Relaxed structures: Na2TiTeO6

Films of Na2TiTeO6 with (11-20) faces were cut to different thicknesses. Each has the bulk's composition, and bare surfaces. Indices refer to the conventional cell of the ordered crystal (R-3). The in-plane lattice was held at the bulk's, and all atoms relaxed.

Na2TiTeO6 (R-3), relaxed in PBEsol:
{"group": "R-3", "cell": {"a": 5.381, "c": 13.22}, "sites": [["Na", "6c", 0, 0, 0.2504], ["O", "18f", 0.003, 0.5666, 0.2498], ["Te", "3b", 0, 0, 0.5], ["Ti", "3a", 0, 0, 0]]}

Na2TiTeO6 (R-3), relaxed in r2SCAN+D3(BJ)-ATM:
{"group": "R-3", "cell": {"a": 5.359, "c": 13.157}, "sites": [["Na", "6c", 0, 0, 0.2506], ["O", "18f", 0.0042, 0.4359, 0.2495], ["Te", "3b", 0, 0, 0.5], ["Ti", "3a", 0, 0, 0]]}

The (11-20) surface of Na2TiTeO6 (R-3), 5.4 Å film, relaxed in HSE06:
20
Lattice="7.5877 -0.0028 0 -0.0168 5.372 0 0 0 18.0544" pbc="T T F"
O 0.235 1.24 6.674
O 4.069 3.996 6.661
Na 2.02 5.203 6.884
Na 5.764 0.113 7.045
O 1.884 3.043 7.746
O 5.785 2.297 7.907
Ti 3.914 2.922 7.934
Te 0.104 2.468 8.013
O 3.491 0.957 8.358
O 7.332 4.286 8.436
O 4.024 3.767 9.619
O 0.294 1.727 9.697
Te 3.682 0.216 10.041
O 5.588 0.385 10.148
Ti 7.442 5.132 10.121
O 1.885 5.014 10.308
Na 5.61 2.569 11.01
Na 1.749 2.854 11.17
O 3.55 1.445 11.38
O 7.287 4.058 11.394

The (11-20) surface of Na2TiTeO6 (R-3), 5.4 Å film, relaxed in PBEsol:
20
Lattice="7.6177 0 0 -0.0149 5.3918 0 0 0 18.0544" pbc="T T F"
O 0.211 1.226 6.67
O 4.08 4.02 6.672
Na 2.014 5.212 6.899
Na 5.752 0.116 7.108
O 1.905 3.046 7.734
Ti 3.925 2.926 7.949
O 5.792 2.31 7.951
Te 0.106 2.472 8.017
O 3.499 0.953 8.324
O 7.382 4.329 8.413
O 4.023 3.759 9.642
O 0.303 1.743 9.731
Te 3.695 0.224 10.037
O 5.627 0.386 10.104
Ti 7.48 5.162 10.106
O 1.881 5.041 10.321
Na 5.668 2.58 10.947
Na 1.772 2.876 11.156
O 3.59 1.47 11.384
O 7.324 4.068 11.382

The (11-20) surface of Na2TiTeO6 (R-3), 5.4 Å film, relaxed in r2SCAN:
20
Lattice="7.6034 0.001 0 -0.0141 5.3812 0 0 0 18.0544" pbc="T T F"
O 0.234 1.227 6.683
O 4.083 4.009 6.659
Na 2.027 5.204 6.885
Na 5.76 0.115 7.093
O 1.896 3.053 7.747
O 5.794 2.297 7.933
Ti 3.92 2.921 7.936
Te 0.108 2.473 8.017
O 3.493 0.946 8.336
O 7.351 4.311 8.424
O 4.033 3.762 9.631
O 0.302 1.745 9.718
Te 3.687 0.218 10.038
O 5.604 0.395 10.121
Ti 7.463 5.153 10.118
O 1.885 5.019 10.307
Na 5.638 2.577 10.961
Na 1.754 2.868 11.169
O 3.56 1.464 11.372
O 7.3 4.064 11.395

The (11-20) surface of Na2TiTeO6 (R-3), 5.4 Å film, relaxed in r2SCAN+D3(BJ)-ATM:
20
Lattice="7.5846 0.0024 0 -0.0132 5.3672 0 0 0 18.0544" pbc="T T F"
O 0.239 1.226 6.68
O 4.079 4 6.657
Na 2.026 5.191 6.883
Na 5.748 0.115 7.093
O 1.895 3.051 7.75
O 5.78 2.285 7.935
Ti 3.912 2.913 7.936
Te 0.109 2.467 8.018
O 3.48 0.942 8.335
O 7.329 4.304 8.422
O 4.028 3.75 9.633
O 0.306 1.742 9.719
Te 3.677 0.218 10.037
O 5.59 0.402 10.119
Ti 7.445 5.141 10.118
O 1.878 5.001 10.304
Na 5.623 2.572 10.961
Na 1.747 2.861 11.171
O 3.546 1.459 11.374
O 7.279 4.055 11.397

The (11-20) surface of Na2TiTeO6 (R-3), 8.1 Å film, relaxed in HSE06:
30
Lattice="7.5877 -0.0028 0 -0.0168 5.372 0 0 0 20.745" pbc="T T F"
O 0.112 1.296 6.532
O 4.03 4.134 6.648
Na 1.989 5.334 7.206
Na 5.724 0.101 7.363
O 1.897 2.914 7.59
Te 0.059 2.557 7.836
Ti 3.85 2.921 7.779
O 5.749 2.41 7.863
O 7.49 4.313 8.522
O 3.57 0.965 8.764
O 0.272 1.644 9.435
O 3.879 3.744 9.415
O 5.725 0.233 10.243
Na 5.594 2.595 10.337
Ti 0 0 10.373
Te 3.794 -0.001 10.373
Na 1.977 2.774 10.408
O 1.846 5.136 10.502
O 3.692 1.625 11.33
O 7.299 3.725 11.31
O 4 4.404 11.982
O 0.08 1.056 12.223
Te 7.512 2.812 12.91
O 1.822 2.959 12.882
Ti 3.721 2.448 12.966
O 5.674 2.455 13.155
Na 1.847 5.268 13.382
Na 5.582 0.036 13.539
O 3.541 1.235 14.097
O 7.459 4.073 14.213

The (11-20) surface of Na2TiTeO6 (R-3), 8.1 Å film, relaxed in PBEsol:
30
Lattice="7.6177 0 0 -0.0149 5.3918 0 0 0 20.745" pbc="T T F"
O 0.075 1.239 6.541
O 4.057 4.204 6.669
Na 1.995 5.355 7.211
Na 5.742 0.099 7.465
O 1.914 2.91 7.481
Te 0.067 2.558 7.812
Ti 3.856 2.937 7.76
O 5.759 2.439 7.877
O 7.575 4.337 8.537
O 3.55 0.99 8.76
O 0.304 1.648 9.437
O 3.841 3.74 9.409
O 5.75 0.227 10.174
Na 5.618 2.616 10.311
Ti 0 0 10.373
Te 3.809 0 10.373
Na 1.985 2.776 10.434
O 1.853 5.165 10.571
O 3.762 1.652 11.336
O 7.299 3.744 11.308
O 4.053 4.402 11.985
O 0.028 1.055 12.208
Te 7.536 2.833 12.933
O 1.844 2.953 12.868
Ti 3.747 2.454 12.985
O 5.689 2.482 13.264
Na 1.861 5.293 13.28
Na 5.608 0.037 13.534
O 3.546 1.188 14.076
O 7.528 4.153 14.204

The (11-20) surface of Na2TiTeO6 (R-3), 8.1 Å film, relaxed in r2SCAN:
30
Lattice="7.6034 0.001 0 -0.0141 5.3812 0 0 0 20.745" pbc="T T F"
O 0.071 1.236 6.557
O 4.05 4.199 6.667
Na 1.988 5.345 7.206
Na 5.731 0.102 7.488
O 1.903 2.902 7.485
Te 0.067 2.553 7.817
Ti 3.849 2.936 7.757
O 5.758 2.444 7.888
O 7.569 4.32 8.541
O 3.537 0.982 8.769
O 0.305 1.648 9.431
O 3.833 3.742 9.41
O 5.731 0.228 10.165
Na 5.603 2.613 10.312
Ti 0 0 10.373
Te 3.802 0.001 10.373
Na 1.986 2.769 10.433
O 1.858 5.154 10.581
O 3.756 1.64 11.335
O 7.284 3.734 11.315
O 4.052 4.4 11.976
O 0.02 1.062 12.204
Te 7.522 2.829 12.928
O 1.831 2.938 12.857
Ti 3.74 2.446 12.988
O 5.687 2.48 13.26
Na 1.858 5.28 13.257
Na 5.602 0.037 13.539
O 3.54 1.184 14.078
O 7.518 4.146 14.188

The (11-20) surface of Na2TiTeO6 (R-3), 8.1 Å film, relaxed in r2SCAN+D3(BJ)-ATM:
30
Lattice="7.5846 0.0024 0 -0.0132 5.3672 0 0 0 20.745" pbc="T T F"
O 0.063 1.223 6.565
O 4.044 4.197 6.672
Na 1.983 5.332 7.211
Na 5.716 0.101 7.515
O 1.899 2.894 7.467
Te 0.07 2.545 7.819
Ti 3.838 2.93 7.755
O 5.745 2.446 7.899
O 7.566 4.311 8.548
O 3.518 0.984 8.772
O 0.313 1.645 9.433
O 3.813 3.731 9.409
O 5.716 0.227 10.147
Na 5.588 2.61 10.307
Ti 0 0 10.373
Te 3.792 0.001 10.373
Na 1.984 2.76 10.438
O 1.855 5.143 10.598
O 3.758 1.638 11.336
O 7.258 3.724 11.312
O 4.053 4.386 11.973
O 0.005 1.058 12.197
O 1.826 2.924 12.847
Te 7.501 2.824 12.926
Ti 3.733 2.439 12.99
Na 1.856 5.268 13.23
O 5.673 2.476 13.278
Na 5.589 0.037 13.535
O 3.528 1.173 14.073
O 7.508 4.147 14.18

The (11-20) surface of Na2TiTeO6 (R-3), 10.8 Å film, relaxed in HSE06:
40
Lattice="7.5877 -0.0028 0 -0.0168 5.372 0 0 0 23.4357" pbc="T T F"
O 0.141 1.312 6.449
O 4.028 4.195 6.693
Na 5.815 0.085 7.2
Na 1.975 5.336 7.225
O 1.922 2.883 7.604
O 5.736 2.357 7.805
Te 0.065 2.518 7.805
Ti 3.87 2.951 7.795
O 7.468 4.252 8.496
O 3.555 1.012 8.801
O 0.259 1.545 9.361
O 3.917 3.749 9.459
O 5.698 0.191 10.341
Te 3.792 0.031 10.359
Na 5.696 2.58 10.359
Na 1.939 2.715 10.408
O 1.894 5.103 10.533
Ti -0.014 5.32 10.462
O 7.387 3.696 11.433
O 3.703 1.612 11.455
O 0.082 1.073 11.981
O 3.969 4.358 12.002
O 1.875 2.953 12.903
Ti 3.782 2.737 12.974
Na 1.83 5.342 13.027
Na 5.677 0.102 13.076
O 5.675 2.49 13.095
Te -0.006 2.653 13.077
O 7.439 4.305 13.977
O 3.527 1.139 14.075
O 0.23 1.673 14.634
O 3.889 3.802 14.939
Te 3.72 0.167 15.63
O 5.637 0.325 15.631
Ti 7.486 5.103 15.64
O 1.847 5.173 15.831
Na 5.558 2.597 16.236
Na 1.794 2.721 16.211
O 7.328 3.859 16.743
O 3.644 1.372 16.987

The (11-20) surface of Na2TiTeO6 (R-3), 10.8 Å film, relaxed in PBEsol:
40
Lattice="7.6177 0 0 -0.0149 5.3918 0 0 0 23.4357" pbc="T T F"
O 0.086 1.235 6.495
O 4.061 4.259 6.706
Na 1.987 5.358 7.185
Na 5.803 0.088 7.429
O 1.932 2.899 7.467
Te 0.083 2.519 7.804
Ti 3.872 2.972 7.775
O 5.758 2.423 7.855
O 7.584 4.277 8.564
O 3.527 1.038 8.765
O 0.309 1.567 9.391
O 3.853 3.753 9.445
O 5.726 0.168 10.194
Te 3.801 0.052 10.343
Na 5.708 2.604 10.344
Na 1.963 2.73 10.445
Ti 7.598 5.308 10.422
O 1.896 5.147 10.599
O 3.811 1.637 11.446
O 7.369 3.724 11.448
O 7.608 1.059 11.99
O 4.035 4.364 11.988
O 1.891 2.941 12.837
Ti 3.806 2.78 13.014
Na 1.823 5.357 12.991
Na 5.711 0.092 13.091
Te 0.001 2.644 13.092
O 5.693 2.528 13.241
O 3.493 1.129 14.045
O 7.552 4.335 13.991
O 0.275 1.658 14.671
O 3.82 3.81 14.871
Te 3.719 0.177 15.631
O 5.661 0.273 15.581
Ti 7.532 5.116 15.661
Na 5.616 2.608 16.007
O 1.855 5.188 15.969
Na 1.799 2.73 16.25
O 7.343 3.829 16.729
O 3.716 1.461 16.941

The (11-20) surface of Na2TiTeO6 (R-3), 10.8 Å film, relaxed in r2SCAN:
40
Lattice="7.6034 0.001 0 -0.0141 5.3812 0 0 0 23.4357" pbc="T T F"
O 0.084 1.237 6.509
O 4.053 4.25 6.706
Na 1.979 5.347 7.191
Na 5.791 0.091 7.447
O 1.918 2.896 7.483
Te 0.079 2.517 7.809
Ti 3.864 2.967 7.774
O 5.754 2.422 7.864
O 7.563 4.264 8.564
O 3.519 1.028 8.779
O 0.304 1.569 9.384
O 3.851 3.753 9.449
O 5.707 0.176 10.206
Te 3.794 0.048 10.348
Na 5.694 2.596 10.346
Na 1.962 2.72 10.443
Ti 7.587 5.303 10.429
O 1.9 5.135 10.601
O 3.794 1.627 11.442
O 7.355 3.711 11.45
O 0 1.064 11.993
O 4.029 4.362 11.985
O 1.881 2.937 12.835
Ti 3.797 2.771 13.007
Na 1.819 5.352 12.993
Na 5.704 0.096 13.09
Te 0.001 2.644 13.088
O 5.691 2.516 13.23
O 7.533 4.32 13.987
O 3.49 1.122 14.051
O 0.275 1.663 14.657
O 3.821 3.81 14.872
Te 3.716 0.174 15.626
O 5.644 0.27 15.572
Ti 7.52 5.106 15.661
Na 5.607 2.601 15.989
O 1.862 5.176 15.953
Na 1.801 2.725 16.244
O 7.331 3.823 16.73
O 3.71 1.454 16.927

The (11-20) surface of Na2TiTeO6 (R-3), 10.8 Å film, relaxed in r2SCAN+D3(BJ)-ATM:
40
Lattice="7.5846 0.0024 0 -0.0132 5.3672 0 0 0 23.4357" pbc="T T F"
O 0.086 1.221 6.528
O 4.049 4.24 6.711
Na 1.979 5.333 7.2
Na 5.772 0.09 7.481
O 1.912 2.9 7.482
Te 0.081 2.509 7.82
Ti 3.855 2.958 7.78
O 5.742 2.415 7.876
O 7.545 4.254 8.581
O 3.504 1.026 8.778
O 0.313 1.568 9.396
O 3.845 3.743 9.452
O 5.693 0.185 10.202
Te 3.784 0.051 10.349
Na 5.679 2.59 10.354
Ti 7.57 5.285 10.426
Na 1.959 2.718 10.451
O 1.896 5.114 10.604
O 3.782 1.627 11.44
O 7.33 3.702 11.452
O 0.004 1.058 11.996
O 4.027 4.352 11.983
O 1.876 2.938 12.832
Ti 3.787 2.77 13.01
Na 1.814 5.334 12.984
Na 5.692 0.097 13.082
Te 0.002 2.634 13.086
O 5.677 2.502 13.234
O 3.473 1.117 14.04
O 7.512 4.311 13.984
O 0.282 1.659 14.658
O 3.812 3.8 14.855
Te 3.705 0.176 15.616
O 5.628 0.273 15.559
Ti 7.502 5.096 15.656
Na 5.598 2.597 15.955
O 1.861 5.152 15.954
Na 1.794 2.719 16.236
O 7.308 3.815 16.725
O 3.7 1.464 16.908
